Relaxed structures: In3Ga4AlSb8

One point defect at a time was put into In3Ga4AlSb8: Ga vacancy (site 4 of 4); Al-on-In antisite (site 2 of 3); Al-on-Sb antisite (site 7 of 8). The perfect cell has 48 atoms. Its lattice was held, and the atoms relaxed.

In3Ga4AlSb8 (Cm), relaxed in r2SCAN:
{"group": "Cm", "cell": {"a": 7.715, "b": 4.454, "c": 29.255, "beta": 95.04}, "sites": [["Al", "2a", 0.2506, 0.5, 0.2517], ["Ga", "2a", 0.1241, 0, 0.3722], ["Ga", "2a", 0.1261, 0.5, 0.8782], ["Ga", "2a", 0.3751, 0.5, 0.6252], ["Ga", "2a", 0.4994, 0.5, 0.9982], ["In", "2a", 0.2502, 0, 0.751], ["In", "2a", 0.3746, 0, 0.124], ["In", "2a", 0.4993, 0, 0.498], ["Sb", "2a", 0.0936, 0, 0.2807], ["Sb", "2a", 0.0957, 0.5, 0.7873], ["Sb", "2a", 0.218, 0, 0.6539], ["Sb", "2a", 0.2201, 0.5, 0.1603], ["Sb", "2a", 0.3423, 0, 0.027], ["Sb", "2a", 0.3448, 0.5, 0.5343], ["Sb", "2a", 0.4671, 0, 0.401], ["Sb", "2a", 0.469, 0.5, 0.907]]}

In3Ga4AlSb8 (Cm), relaxed in PBEsol:
{"group": "Cm", "cell": {"a": 7.685, "b": 4.437, "c": 29.1, "beta": 95.05}, "sites": [["Al", "2a", 0.2506, 0.5, 0.2517], ["Ga", "2a", 0.1241, 0, 0.3723], ["Ga", "2a", 0.1261, 0.5, 0.8785], ["Ga", "2a", 0.3751, 0.5, 0.6254], ["Ga", "2a", 0.4994, 0.5, 0.9984], ["In", "2a", 0.2502, 0, 0.7509], ["In", "2a", 0.3745, 0, 0.1237], ["In", "2a", 0.4993, 0, 0.4979], ["Sb", "2a", 0.0936, 0, 0.2806], ["Sb", "2a", 0.0957, 0.5, 0.7873], ["Sb", "2a", 0.218, 0, 0.6539], ["Sb", "2a", 0.22, 0.5, 0.1601], ["Sb", "2a", 0.3423, 0, 0.0268], ["Sb", "2a", 0.3448, 0.5, 0.5343], ["Sb", "2a", 0.4671, 0, 0.401], ["Sb", "2a", 0.469, 0.5, 0.907]]}

A neutral Ga vacancy (site 4 of 4) in In3Ga4AlSb8 (Cm), 48-atom cell, spin-polarized, relaxed in r2SCAN:
47
Lattice="0 -7.7147 0 -6.6811 -3.8573 0 2.227 -1.2858 -29.1414" pbc="T T T"
Ga -2.225 -9.001 -29.135
Ga -4.453 -5.143 -29.124
Ga 0.001 -5.144 -29.124
Sb -2.225 -9.002 -26.453
Sb -4.452 -5.144 -26.446
Sb 0.002 -5.145 -26.446
Ga -4.45 -10.287 -25.594
Ga -2.225 -6.432 -25.594
Ga 0.003 -2.573 -25.595
Sb -4.45 -10.286 -22.927
Sb -2.225 -6.432 -22.927
Sb 0.006 -2.575 -22.927
In 0.005 -7.718 -21.853
In -2.221 -3.86 -21.853
In -4.448 -7.718 -21.841
Sb -4.447 -7.719 -18.997
Sb 0.007 -7.718 -19.011
Sb -2.22 -3.861 -19.011
Ga -2.213 -9.009 -18.142
Ga 0.003 -5.151 -18.142
Ga -4.445 -5.142 -18.142
Sb -2.231 -8.998 -15.484
Sb -4.443 -5.152 -15.485
Sb 0.013 -5.148 -15.485
In -4.446 -10.293 -14.357
In -2.217 -6.433 -14.357
In 0.013 -2.579 -14.377
Sb 0.043 -2.596 -11.552
Sb -4.443 -10.135 -11.537
Sb -2.352 -6.514 -11.537
Ga 0.006 -7.674 -10.904
Ga -2.26 -3.883 -10.904
Sb -4.467 -7.707 -8.446
Sb -0.004 -7.709 -8.215
Sb -2.234 -3.857 -8.215
Al -2.273 -8.974 -7.468
Al -4.461 -5.184 -7.455
Al 0.032 -5.117 -7.455
Sb -2.244 -8.991 -4.768
Sb -4.455 -5.161 -4.757
Sb 0.015 -5.133 -4.757
In -4.452 -10.293 -3.694
In -2.22 -6.427 -3.694
In -0.009 -2.566 -3.693
Sb -4.454 -10.291 -0.841
Sb -2.223 -6.427 -0.841
Sb -0.004 -2.569 -0.84

A neutral Ga vacancy (site 4 of 4) in In3Ga4AlSb8 (Cm), 48-atom cell, spin-polarized, relaxed in PBEsol:
47
Lattice="0 -7.685 0 -6.6554 -3.8425 0 2.2185 -1.2808 -28.987" pbc="T T T"
Ga -4.436 -5.123 -28.981
Ga 0 -5.124 -28.981
Sb -2.218 -8.966 -26.319
Sb -4.437 -5.123 -26.31
Sb 0 -5.124 -26.31
Ga -4.434 -10.245 -25.461
Ga -2.218 -6.407 -25.461
Ga 0.001 -2.562 -25.462
Sb -4.436 -10.243 -22.8
Sb -2.221 -6.407 -22.8
Sb 0.003 -2.564 -22.8
In -4.436 -7.686 -21.698
In 0.001 -7.686 -21.716
In -2.217 -3.843 -21.716
Sb -4.438 -7.684 -18.869
Sb -0.001 -7.684 -18.889
Sb -2.22 -3.842 -18.889
Ga -2.212 -8.969 -18.027
Ga -4.437 -5.114 -18.026
Ga -0.008 -5.127 -18.026
Sb -2.22 -8.965 -15.376
Sb -4.438 -5.122 -15.375
Sb -0.002 -5.123 -15.375
In -4.438 -10.238 -14.224
In -2.227 -6.408 -14.224
In 0.006 -2.565 -14.226
Sb -4.438 -10.03 -11.41
Sb -2.406 -6.511 -11.41
Sb 0.181 -2.666 -11.412
Ga -0.002 -7.683 -10.9
Ga -2.221 -3.842 -10.9
Sb -4.436 -7.685 -8.55
Sb -0.001 -7.684 -8.198
Sb -2.22 -3.842 -8.198
Al -2.275 -8.933 -7.471
Al -4.438 -5.189 -7.473
Al 0.056 -5.09 -7.473
Sb -2.234 -8.957 -4.775
Sb -4.435 -5.147 -4.777
Sb 0.022 -5.113 -4.777
In -4.434 -10.259 -3.681
In -2.206 -6.4 -3.681
In -0.006 -2.558 -3.679
Sb -4.437 -10.253 -0.845
Sb -2.213 -6.401 -0.845
Sb -0.004 -2.559 -0.843
Ga -4.435 -7.686 -0.008

A neutral Al-on-In antisite (site 2 of 3) in In3Ga4AlSb8 (Cm), 48-atom cell, relaxed in r2SCAN:
48
Lattice="0 -7.7147 0 -6.6811 -3.8573 0 2.227 -1.2858 -29.1414" pbc="T T T"
Ga -2.226 -8.998 -29.087
Ga -4.454 -5.143 -29.086
Ga -0.001 -5.145 -29.087
Sb -2.226 -8.998 -26.421
Sb -4.453 -5.144 -26.421
Sb -0.002 -5.145 -26.421
Ga -4.454 -10.286 -25.58
Ga -2.227 -6.429 -25.566
Ga 0 -2.572 -25.58
Sb -4.454 -10.286 -22.925
Sb -2.227 -6.429 -22.906
Sb 0 -2.572 -22.925
In -4.46 -7.718 -21.854
In 0.007 -7.719 -21.855
In -2.227 -3.851 -21.854
Sb -4.466 -7.721 -19.018
Sb 0.011 -7.721 -19.018
Sb -2.228 -3.844 -19.018
Ga -2.227 -8.982 -18.171
Ga -4.438 -5.152 -18.171
Ga -0.016 -5.152 -18.171
Sb -2.227 -8.897 -15.511
Sb -4.365 -5.195 -15.511
Sb -0.089 -5.195 -15.511
In -4.454 -10.286 -14.525
Al -2.227 -6.429 -14.534
In 0 -2.572 -14.525
Sb -2.227 -6.429 -11.82
Sb -4.454 -10.286 -11.701
Sb 0 -2.571 -11.701
Ga -4.44 -7.706 -10.889
Ga -0.014 -7.706 -10.89
Ga -2.227 -3.874 -10.889
Sb -4.446 -7.709 -8.218
Sb -0.009 -7.71 -8.218
Sb -2.227 -3.867 -8.218
Al -2.227 -9.006 -7.367
Al -4.459 -5.14 -7.366
Al 0.004 -5.14 -7.367
Sb -2.227 -9.004 -4.697
Sb -4.457 -5.141 -4.696
Sb 0.004 -5.141 -4.697
In -4.454 -10.286 -3.624
In -2.226 -6.429 -3.635
In 0 -2.572 -3.624
Sb -4.454 -10.285 -0.791
Sb -2.226 -6.429 -0.798
Sb -0.001 -2.572 -0.791

A neutral Al-on-In antisite (site 2 of 3) in In3Ga4AlSb8 (Cm), 48-atom cell, relaxed in PBEsol:
48
Lattice="0 -7.685 0 -6.6554 -3.8425 0 2.2185 -1.2808 -28.987" pbc="T T T"
Ga -2.217 -8.964 -28.938
Ga -4.437 -5.123 -28.938
Ga -0.001 -5.126 -28.938
Sb -2.218 -8.963 -26.284
Sb -4.436 -5.124 -26.284
Sb -0.002 -5.125 -26.284
Ga -4.436 -10.247 -25.452
Ga 0 -2.562 -25.452
Ga -2.219 -6.404 -25.437
Sb -4.436 -10.247 -22.805
Sb -2.218 -6.404 -22.786
Sb 0 -2.562 -22.805
In -4.443 -7.689 -21.73
In 0.007 -7.689 -21.731
In -2.218 -3.835 -21.73
Sb -4.449 -7.691 -18.914
Sb 0.011 -7.691 -18.915
Sb -2.219 -3.829 -18.914
Ga -2.219 -8.948 -18.079
Ga -4.422 -5.132 -18.079
Ga -0.016 -5.132 -18.079
Sb -2.218 -8.865 -15.429
Sb -4.35 -5.174 -15.429
Sb -0.088 -5.174 -15.429
In -4.437 -10.247 -14.447
Al -2.219 -6.404 -14.448
In 0 -2.562 -14.447
Sb -2.219 -6.404 -11.751
Sb -4.437 -10.246 -11.64
Sb -0.001 -2.561 -11.64
Ga -4.423 -7.677 -10.839
Ga -0.014 -7.677 -10.839
Ga -2.219 -3.858 -10.839
Sb -4.429 -7.68 -8.175
Sb -0.009 -7.68 -8.175
Sb -2.219 -3.852 -8.175
Al -2.219 -8.972 -7.33
Al -4.442 -5.12 -7.329
Al 0.005 -5.12 -7.33
Sb -2.218 -8.97 -4.667
Sb -4.44 -5.122 -4.666
Sb 0.004 -5.122 -4.667
In -4.436 -10.247 -3.599
In -2.217 -6.405 -3.61
In 0 -2.562 -3.599
Sb -4.437 -10.246 -0.783
Sb -2.218 -6.405 -0.791
Sb -0.001 -2.562 -0.783

A neutral Al-on-Sb antisite (site 7 of 8) in In3Ga4AlSb8 (Cm), 48-atom cell, relaxed in r2SCAN:
48
Lattice="0 -7.7147 0 -6.6811 -3.8573 0 2.227 -1.2858 -29.1414" pbc="T T T"
Ga -2.228 -8.985 -29.093
Ga -4.441 -5.15 -29.094
Ga -0.014 -5.15 -29.093
Sb -2.228 -9.001 -26.426
Sb -4.456 -5.142 -26.426
Sb 0 -5.142 -26.426
Ga -4.455 -10.286 -25.595
Ga -2.228 -6.428 -25.598
Ga -0.001 -2.571 -25.595
Sb -4.454 -10.288 -22.938
Sb -2.228 -6.428 -22.941
Sb 0.001 -2.571 -22.938
In -4.453 -7.716 -21.886
In -0.001 -7.714 -21.886
In -2.225 -3.857 -21.886
Sb -4.454 -7.716 -19.054
Sb -0.002 -7.713 -19.054
Sb -2.226 -3.857 -19.054
Ga -2.227 -9.001 -18.213
Ga -4.454 -5.143 -18.223
Ga 0 -5.143 -18.213
Sb -2.227 -9.001 -15.561
Sb -4.454 -5.143 -15.573
Sb 0.001 -5.143 -15.561
In -4.453 -10.291 -14.508
In -2.229 -6.428 -14.509
In 0.005 -2.57 -14.508
Sb -4.454 -10.298 -11.682
Sb -2.237 -6.423 -11.683
Sb 0.01 -2.566 -11.682
Ga -4.454 -7.729 -10.841
Ga -0.012 -7.708 -10.841
Ga -2.214 -3.851 -10.841
Sb -4.453 -7.722 -8.18
Sb -0.006 -7.711 -8.18
Sb -2.22 -3.854 -8.18
Al -4.454 -5.143 -7.36
Al -2.226 -9.001 -7.306
Al 0.001 -5.144 -7.306
Al -4.454 -5.143 -4.82
Sb -2.226 -9 -4.619
Sb 0 -5.144 -4.619
In -4.453 -10.471 -3.629
In -2.387 -6.337 -3.629
In 0.16 -2.48 -3.629
Sb -4.455 -10.277 -0.789
Sb -2.22 -6.433 -0.789
Sb -0.009 -2.576 -0.789

A neutral Al-on-Sb antisite (site 7 of 8) in In3Ga4AlSb8 (Cm), 48-atom cell, relaxed in PBEsol:
48
Lattice="0 -7.685 0 -6.6554 -3.8425 0 2.2185 -1.2808 -28.987" pbc="T T T"
Ga -4.424 -5.131 -28.95
Ga -2.22 -8.948 -28.95
Ga -0.016 -5.131 -28.95
Sb -2.219 -8.967 -26.291
Sb -4.439 -5.122 -26.291
Sb 0 -5.122 -26.291
Ga -4.437 -10.246 -25.469
Ga -2.219 -6.404 -25.472
Ga 0 -2.562 -25.469
Sb -4.436 -10.248 -22.82
Sb -2.219 -6.404 -22.823
Sb 0.001 -2.561 -22.82
In -4.436 -7.687 -21.763
In -0.001 -7.685 -21.764
In -2.217 -3.843 -21.763
Sb -4.437 -7.686 -18.948
Sb -0.002 -7.684 -18.949
Sb -2.218 -3.842 -18.948
Ga -2.218 -8.966 -18.126
Ga -4.437 -5.123 -18.136
Ga 0.001 -5.123 -18.126
Sb -2.218 -8.967 -15.481
Sb -4.436 -5.124 -15.494
Sb 0.001 -5.123 -15.481
In -4.436 -10.252 -14.422
In -2.221 -6.403 -14.424
In 0.005 -2.56 -14.422
Sb -4.437 -10.259 -11.614
Sb -2.231 -6.397 -11.615
Sb 0.011 -2.555 -11.614
Ga -4.437 -7.7 -10.786
Ga -0.014 -7.677 -10.786
Ga -2.205 -3.835 -10.786
Sb -4.436 -7.695 -8.132
Sb -0.01 -7.679 -8.133
Sb -2.209 -3.838 -8.132
Al -2.218 -8.966 -7.254
Al -4.437 -5.123 -7.335
Al 0.001 -5.124 -7.254
Al -4.437 -5.123 -4.8
Sb -2.217 -8.966 -4.575
Sb 0.001 -5.124 -4.575
In -4.436 -10.437 -3.611
In -2.383 -6.309 -3.611
In 0.165 -2.467 -3.611
Sb -4.438 -10.236 -0.786
Sb -2.211 -6.408 -0.787
Sb -0.01 -2.566 -0.786
